Magnetic moments of Gd2LaNi13C2 (P6/mmm)

The starting structure is that of La3Ni13B2 (Cmmm), with the La on one of its sites replaced by Gd, and B replaced by C.

Method
VASP relaxed the atoms and the lattice in PBE+U, with PBE PAW potentials (C, Ni_pv, La, Gd), a 520 eV cutoff, Gaussian smearing of 0.1 eV, U = 6 eV on Gd f and 6×6×3 k-points along the computed cell's own vectors. The spins are collinear and spin–orbit coupling is left out, so no moment has an orbital part. An atom's moment is the part within a sphere round it, so the atoms' moments needn't add up to the cell's. In a test, a search of spin orders like the one below ended with antiparallel spins for three in four known antiferromagnets, and with parallel ones for seven in eight ferromagnets.

Computing times, on virtual CPUs of a shared server
Method | k-points | Work | Runs | Total CPU time
PBE+U (VASP) | 6×6×3 | 1 cell of 18 atoms, relaxed | 8 | 21 h
A total includes any relaxation, mostly from another method's geometry, and further runs for band edges, spin states, other properties or references, whose cells and meshes can differ.

The PBE+U formation energy is against the pure elements, each relaxed by the same method, and has no fitted corrections. In a test on known compounds, such values lay typically 0.05 eV per atom from measured enthalpies, and over 0.18 in one case of ten. It doesn't show whether the crystal is stable against other compounds.

Results
Net spin moment of the 18-atom cell: PBE+U gives 11.90 μB
Formation energy: PBE+U gives −0.232 eV/atom
Volume: PBE+U gives 13.06 Å³ per atom

In PBE+U the state given has antiparallel spins that don't cancel, and no gap or one of under 0.1 eV. Its spins started with sizes of 1.5 μB on Ni and 7 μB on Gd. The crystal was first relaxed from a start with the spin of Gd opposed to those of the 3d metals, and one other pattern of signs was then tried at that geometry. That lay 27 meV per atom of Gd below the first state, so it was relaxed in its turn and is the one given. The first had parallel spins, with a net moment of 14.97 μB for this cell. An order that wasn't tried may lie lower. The relaxation kept the symmetry of the atoms and their starting spins. Any distortions of under 0.02 Å were then averaged out. The crystal started in the space group Cmmm and ended in P6/mmm. That change may belong to this one state at 0 K, and need not be seen in a sample.

Structure
The crystal is hexagonal (P6/mmm). Its 18-atom cell in fractional coordinates:
a, b, c = 5.034, 5.034, 10.712 Å; α, β, γ = 90°, 90°, 120°
C 0.1667 0.8333 0
C 0.8333 0.1667 0
Ni 0 0 0.5
Ni 0 0.5 0.5
Ni 0.5 0 0.5
Ni 0.1667 0.8333 0.6838
Ni 0.8333 0.1667 0.6838
Ni 0.8333 0.1667 0.3162
Ni 0.1667 0.8333 0.3162
Ni 0 0 0.8744
Ni 0 0.5 0.8744
Ni 0.5 0 0.8744
Ni 0 0 0.1256
Ni 0 0.5 0.1256
Ni 0.5 0 0.1256
La 0.5 0.5 0
Gd 0.5 0.5 0.6689
Gd 0.5 0.5 0.3311

Spin moments in μB, in the same order of atoms:
PBE+U: −0.02 −0.02 −0.41 −0.41 −0.41 −0.27 −0.27 −0.27 −0.27 −0.08 −0.08 −0.08 −0.08 −0.08 −0.08 0.02 6.93 6.93